Relaxed structures: LaAgIn5

One point defect at a time was put into LaAgIn5: La-on-Ag antisite; In vacancy (11-fold site); In interstitial. The perfect cell has 28 atoms. Its lattice was held, and the atoms relaxed.

A neutral La-on-Ag antisite in LaAgIn5 (P4/mmm), 28-atom cell, relaxed in r2SCAN:
{"group": "I4/mmm", "cell": {"a": 9.748, "c": 15.233}, "sites": [["Ag", "2b", 0, 0, 0.5], ["Ag", "4c", 0, 0.5, 0], ["In", "8f", 0.25, 0.25, 0.25], ["In", "16n", 0, 0.2514, 0.3982], ["In", "16n", 0, 0.2642, 0.1069], ["La", "2a", 0, 0, 0], ["La", "4d", 0, 0.5, 0.25], ["La", "4e", 0, 0, 0.2523]]}

A neutral La-on-Ag antisite in LaAgIn5 (P4/mmm), 28-atom cell, relaxed in PBEsol:
{"group": "I4/mmm", "cell": {"a": 9.622, "c": 15.096}, "sites": [["Ag", "2b", 0, 0, 0.5], ["Ag", "4c", 0, 0.5, 0], ["In", "8f", 0.25, 0.25, 0.25], ["In", "16n", 0, 0.251, 0.3976], ["In", "16n", 0, 0.2635, 0.1074], ["La", "2a", 0, 0, 0], ["La", "4d", 0, 0.5, 0.25], ["La", "4e", 0, 0, 0.2519]]}

A neutral In vacancy (11-fold site) in LaAgIn5 (P4/mmm), 28-atom cell, relaxed in r2SCAN:
27
Lattice="0 9.7477 0 -9.7477 0 0 4.8739 4.8739 7.6165" pbc="T T T"
La -4.874 4.89 0.019
La -4.874 9.731 0.019
In -7.299 7.311 0.057
In -2.449 7.311 0.057
In -4.874 2.437 2.266
In -7.359 4.711 2.273
In -2.388 4.711 2.273
In -4.874 7.311 2.267
In 0 7.311 2.281
In -7.359 9.91 2.273
In -2.388 9.91 2.273
Ag -4.874 4.885 3.794
Ag 0 4.894 3.804
Ag -4.874 9.737 3.794
Ag 0 9.727 3.804
In 0 12.185 5.212
In -2.422 4.824 5.342
In 2.422 4.824 5.342
In -2.422 9.798 5.342
In 2.422 9.798 5.342
In -4.874 12.185 5.348
In -4.874 7.311 5.369
In 0 7.311 5.402
In -2.454 7.311 7.597
In 2.454 7.311 7.597
La -4.874 9.764 7.614
La -4.874 14.605 7.614

A neutral In vacancy (11-fold site) in LaAgIn5 (P4/mmm), 28-atom cell, relaxed in PBEsol:
27
Lattice="0 9.6219 0 -9.6219 0 0 4.8109 4.8109 7.5478" pbc="T T T"
La -4.811 4.829 0.016
La -4.811 9.604 0.016
In -7.206 7.216 0.055
In -2.416 7.216 0.055
In -4.811 2.405 2.232
In -7.263 4.659 2.244
In -2.359 4.659 2.244
In -4.811 7.216 2.237
In 0 7.216 2.246
In -7.263 9.774 2.244
In -2.359 9.774 2.244
Ag -4.811 4.819 3.761
Ag 0 4.833 3.768
Ag -4.811 9.614 3.761
Ag 0 9.6 3.768
In 0 12.027 5.167
In -2.393 4.768 5.306
In 2.393 4.768 5.306
In -4.811 7.216 5.326
In -2.393 9.665 5.306
In 2.393 9.665 5.306
In -4.811 12.027 5.311
In 0 7.216 5.358
In -2.426 7.216 7.534
In 2.426 7.216 7.534
La -4.811 9.634 7.546
La -4.811 14.42 7.546

A neutral In interstitial in LaAgIn5 (P4/mmm), 28-atom cell, relaxed in r2SCAN:
{"group": "I4/mmm", "cell": {"a": 9.748, "c": 15.233}, "sites": [["Ag", "8h", 0.2483, 0.2483, 0], ["In", "2b", 0, 0, 0.5], ["In", "4d", 0, 0.5, 0.25], ["In", "4e", 0, 0, 0.2646], ["In", "16n", 0, 0.2405, 0.1021], ["In", "16n", 0, 0.2738, 0.3976], ["La", "8f", 0.25, 0.25, 0.25]]}

A neutral In interstitial in LaAgIn5 (P4/mmm), 28-atom cell, relaxed in PBEsol:
{"group": "I4/mmm", "cell": {"a": 9.622, "c": 15.096}, "sites": [["Ag", "8h", 0.2493, 0.2493, 0], ["In", "2b", 0, 0, 0.5], ["In", "4d", 0, 0.5, 0.25], ["In", "4e", 0, 0, 0.2659], ["In", "16n", 0, 0.2391, 0.1028], ["In", "16n", 0, 0.2762, 0.397], ["La", "8f", 0.25, 0.25, 0.25]]}
